Crystal record: Zr3Pd3Al2Ga (Amm2)

This crystal was modelled from ZrPtGa (P-62m) by replacing 66.7% of the Ga by Al in an ordered pattern, then replacing Pt by Pd.

The geometry is from PBEsol (VASP, 450 eV cutoff) under symmetry constraints. Values from the machine-learned potential MACE-MPA-0 and r2SCAN (VASP) follow a separate relaxation.

Computing times, on virtual CPUs of a shared Intel Xeon server
Method | k-points | One run
PBEsol (VASP) | 5×5×9 | not given
r2SCAN (VASP) | 5×5×9 | not given
MN15-L (VASP) | 5×5×9 | not given
MACE-MPA-0 | n/a | under 1 s on 1 CPU
PBEsol+DMFT (w2dynamics) | 10×6×6 | 11 min on 8 CPUs
One run is the wall time to compute the 9-atom cell from scratch, at fixed geometry with those k-points, plus any analysis of its bands, orbitals and charges, which differs between methods. DMFT's k-points and times are for primitive cells, which can have fewer atoms, and one run covers its bands and all the iterations of its loop.

Optical values are for the mean permittivity over polarisations, from direct transitions, broadened by 0.1 eV or more, and lack excitons, local fields and phonons. They have a k-mesh of their own (8×8×12), which can leave them a few per cent off. Free electrons have Gaussian fillings of 0.2 eV here, and an assumed damping of 0.1 eV. In tests on known metals, the reflectance of orange or red light was typically 5 points off, but up to 30 in coloured ones such as copper and gold. In tests on known crystals, the index and extinction at 193 nm were typically 0.1 off, and at times 0.6. The density of states is a broadened average over interpolated bands, and can be 20% or more from the value at the Fermi level itself.

Property | Method and value
Formation energy (eV/atom) | PBEsol gives −0.786, MACE-MPA-0 gives −0.761, r2SCAN gives −0.808
Volume per atom (Å³) | PBEsol gives 17.26, MACE-MPA-0 gives 17.92, r2SCAN gives 17.61
Reflectance at 589 nm (%) | PBEsol gives 59.0, r2SCAN gives 58.5
Refractive index at 589 nm | PBEsol gives 3.45, r2SCAN gives 3.67
Extinction coefficient at 193 nm | PBEsol gives 2.06, r2SCAN gives 2.03
Bulk modulus (GPa) | MACE-MPA-0 gives 131
Density of states at E_F (states/eV per atom) | PBEsol gives 0.44, r2SCAN gives 0.37

It has no band gap in PBEsol, and the states at the Fermi level are mainly Zr d and Pd d. Dynamical mean-field theory (PBEsol+DMFT in w2dynamics; U = 5.1 eV and J = 0.7 eV on Pd d) describes the paramagnet at 600 K. Such results depend on U and J. The paramagnet is a Fermi liquid. It has a mass enhancement of 1.0 and no large unscreened d moment.

At 0 K, MACE-MPA-0 finds no imaginary vibration in a supercell of 72 atoms.

The crystal is orthorhombic, Amm2 (No. 38), with a = 3.517 Å, b = 12.318 Å, c = 7.172 Å. Its sites are Al 4e (1/2, 0.3717, 0.367); Ga 2b (1/2, 0, 0.266); Zr 4d (0, 0.1993, 0.201), 2a (0, 0, 0.595); Pd 2a (0, 0, 0), 4e (1/2, 0.3308, 0.001).